Relaxed structures: La4RhGa3

In La4RhGa3, one La atom in 16 (next to 7 Ga) was replaced by Sc, Zr or Ce. All runs used one cell of 32 atoms, in which the atoms and the lattice relaxed.

La4RhGa3 (Pmm2), relaxed in HSE06:
{"group": "Pmm2", "cell": {"a": 4.328, "b": 4.532, "c": 10.962}, "sites": [["Ga", "1b", 0, 0.5, 0.7765], ["Ga", "1c", 0.5, 0, 0.4043], ["Ga", "1d", 0.5, 0.5, 0.918], ["La", "1a", 0, 0, 0.0076], ["La", "1b", 0, 0.5, 0.4757], ["La", "1c", 0.5, 0, 0.7046], ["La", "1d", 0.5, 0.5, 0.2069], ["Rh", "1a", 0, 0, 0.2551]]}

La4RhGa3 (Pmm2), relaxed in HISS:
{"group": "Pmm2", "cell": {"a": 4.327, "b": 4.555, "c": 10.941}, "sites": [["Ga", "1b", 0, 0.5, 0.7777], ["Ga", "1c", 0.5, 0, 0.403], ["Ga", "1d", 0.5, 0.5, 0.9176], ["La", "1a", 0, 0, 0.0081], ["La", "1b", 0, 0.5, 0.4758], ["La", "1c", 0.5, 0, 0.706], ["La", "1d", 0.5, 0.5, 0.2074], ["Rh", "1a", 0, 0, 0.2532]]}

Sc substituting for La (next to 7 Ga) in La4RhGa3 (Pmm2), 1 in 16, relaxed in r2SCAN:
{"group": "Fmm2", "cell": {"a": 8.95, "b": 17.027, "c": 21.995}, "sites": [["Ga", "4a", 0, 0, 0.4276], ["Ga", "4a", 0, 0, 0.913], ["Ga", "8b", 0.25, 0.25, 0.1683], ["Ga", "8c", 0, 0.2493, 0.4216], ["Ga", "8d", 0.2436, 0, 0.6686], ["Ga", "16e", 0.2422, 0.1223, 0.7384], ["La", "4a", 0, 0, 0.276], ["La", "8b", 0.25, 0.25, 0.0214], ["La", "8c", 0, 0.1245, 0.1286], ["La", "8c", 0, 0.1254, 0.6233], ["La", "8c", 0, 0.2491, 0.2755], ["La", "8d", 0.2332, 0, 0.0206], ["La", "16e", 0.2481, 0.1226, 0.884], ["Rh", "8c", 0, 0.1229, 0.994], ["Rh", "8c", 0, 0.1272, 0.496], ["Sc", "4a", 0, 0, 0.7605]]}

Sc substituting for La (next to 7 Ga) in La4RhGa3 (Pmm2), 1 in 16, relaxed in PBEsol:
{"group": "Fmm2", "cell": {"a": 8.772, "b": 16.662, "c": 21.868}, "sites": [["Ga", "4a", 0, 0, 0.086], ["Ga", "4a", 0, 0, 0.5752], ["Ga", "8b", 0.25, 0.25, 0.3315], ["Ga", "8c", 0, 0.2498, 0.0779], ["Ga", "8d", 0.2427, 0, 0.3321], ["Ga", "16e", 0.2403, 0.1223, 0.2616], ["La", "4a", 0, 0, 0.7232], ["La", "8b", 0.25, 0.25, 0.4776], ["La", "8c", 0, 0.1236, 0.8717], ["La", "8c", 0, 0.126, 0.3764], ["La", "8c", 0, 0.2478, 0.7228], ["La", "8d", 0.2387, 0, 0.9792], ["La", "16e", 0.2486, 0.1233, 0.1178], ["Rh", "8c", 0, 0.1224, 0.0056], ["Rh", "8c", 0, 0.1263, 0.5044], ["Sc", "4a", 0, 0, 0.2369]]}

Sc substituting for La (next to 7 Ga) in La4RhGa3 (Pmm2), 1 in 16, relaxed in HSE06:
{"group": "Fmm2", "cell": {"a": 8.958, "b": 17.075, "c": 22.038}, "sites": [["Ga", "4a", 0, 0, 0.0844], ["Ga", "4a", 0, 0, 0.5727], ["Ga", "8b", 0.25, 0.25, 0.3323], ["Ga", "8c", 0, 0.2479, 0.5782], ["Ga", "8d", 0.2443, 0, 0.3321], ["Ga", "16e", 0.2429, 0.1225, 0.2617], ["La", "4a", 0, 0, 0.7247], ["La", "8b", 0.25, 0.25, 0.4788], ["La", "8c", 0, 0.1246, 0.8732], ["La", "8c", 0, 0.1254, 0.3775], ["La", "8c", 0, 0.2487, 0.7244], ["La", "8d", 0.2355, 0, 0.9791], ["La", "16e", 0.2461, 0.1223, 0.1157], ["Rh", "8c", 0, 0.1241, 0.0048], ["Rh", "8c", 0, 0.1262, 0.5028], ["Sc", "4a", 0, 0, 0.2398]]}

Zr substituting for La (next to 7 Ga) in La4RhGa3 (Pmm2), 1 in 16, relaxed in r2SCAN:
{"group": "Fmm2", "cell": {"a": 8.934, "b": 17.093, "c": 21.865}, "sites": [["Ga", "4a", 0, 0, 0.4302], ["Ga", "4a", 0, 0, 0.9027], ["Ga", "8b", 0.25, 0.25, 0.1687], ["Ga", "8c", 0, 0.2489, 0.9219], ["Ga", "8d", 0.2411, 0, 0.6689], ["Ga", "16e", 0.2382, 0.1205, 0.7392], ["La", "4a", 0, 0, 0.277], ["La", "8b", 0.25, 0.25, 0.0223], ["La", "8c", 0, 0.1241, 0.1291], ["La", "8c", 0, 0.1252, 0.6223], ["La", "8c", 0, 0.2499, 0.7751], ["La", "8d", 0.225, 0, 0.0196], ["La", "16e", 0.2479, 0.1238, 0.3849], ["Rh", "8c", 0, 0.1203, 0.9923], ["Rh", "8c", 0, 0.1291, 0.4963], ["Zr", "4a", 0, 0, 0.7635]]}

Zr substituting for La (next to 7 Ga) in La4RhGa3 (Pmm2), 1 in 16, relaxed in PBEsol:
{"group": "Fmm2", "cell": {"a": 8.759, "b": 16.711, "c": 21.742}, "sites": [["Ga", "4a", 0, 0, 0.0937], ["Ga", "4a", 0, 0, 0.5738], ["Ga", "8b", 0.25, 0.25, 0.3308], ["Ga", "8c", 0, 0.2479, 0.0774], ["Ga", "8d", 0.2388, 0, 0.3319], ["Ga", "16e", 0.2356, 0.121, 0.2608], ["La", "4a", 0, 0, 0.7232], ["La", "8b", 0.25, 0.25, 0.4768], ["La", "8c", 0, 0.1228, 0.8715], ["La", "8c", 0, 0.1261, 0.3773], ["La", "8c", 0, 0.2479, 0.7228], ["La", "8d", 0.2335, 0, 0.98], ["La", "16e", 0.2478, 0.1243, 0.6172], ["Rh", "8c", 0, 0.1194, 0.007], ["Rh", "8c", 0, 0.1278, 0.5047], ["Zr", "4a", 0, 0, 0.2345]]}

Zr substituting for La (next to 7 Ga) in La4RhGa3 (Pmm2), 1 in 16, relaxed in HSE06:
{"group": "Fmm2", "cell": {"a": 8.924, "b": 17.169, "c": 21.9}, "sites": [["Ga", "4a", 0, 0, 0.4305], ["Ga", "4a", 0, 0, 0.9028], ["Ga", "8b", 0.25, 0.25, 0.1684], ["Ga", "8c", 0, 0.2494, 0.9221], ["Ga", "8d", 0.2411, 0, 0.6685], ["Ga", "16e", 0.2374, 0.1203, 0.7393], ["La", "4a", 0, 0, 0.2771], ["La", "8b", 0.25, 0.25, 0.0223], ["La", "8c", 0, 0.1241, 0.1277], ["La", "8c", 0, 0.1252, 0.6215], ["La", "8c", 0, 0.2499, 0.2751], ["La", "8d", 0.2252, 0, 0.0196], ["La", "16e", 0.2483, 0.1241, 0.3855], ["Rh", "8c", 0, 0.1197, 0.9923], ["Rh", "8c", 0, 0.1291, 0.497], ["Zr", "4a", 0, 0, 0.7638]]}

Zr substituting for La (next to 7 Ga) in La4RhGa3 (Pmm2), 1 in 16, relaxed in HISS:
{"group": "Fmm2", "cell": {"a": 8.956, "b": 17.134, "c": 21.904}, "sites": [["Ga", "4a", 0, 0, 0.431], ["Ga", "4a", 0, 0, 0.9032], ["Ga", "8b", 0.25, 0.25, 0.1686], ["Ga", "8c", 0, 0.2499, 0.9226], ["Ga", "8d", 0.2413, 0, 0.6688], ["Ga", "16e", 0.238, 0.1203, 0.7387], ["La", "4a", 0, 0, 0.2772], ["La", "8b", 0.25, 0.25, 0.022], ["La", "8c", 0, 0.124, 0.1278], ["La", "8c", 0, 0.1251, 0.6216], ["La", "8c", 0, 0.2497, 0.7746], ["La", "8d", 0.2252, 0, 0.0192], ["La", "16e", 0.2488, 0.1241, 0.3853], ["Rh", "8c", 0, 0.1197, 0.9926], ["Rh", "8c", 0, 0.1288, 0.498], ["Zr", "4a", 0, 0, 0.7631]]}
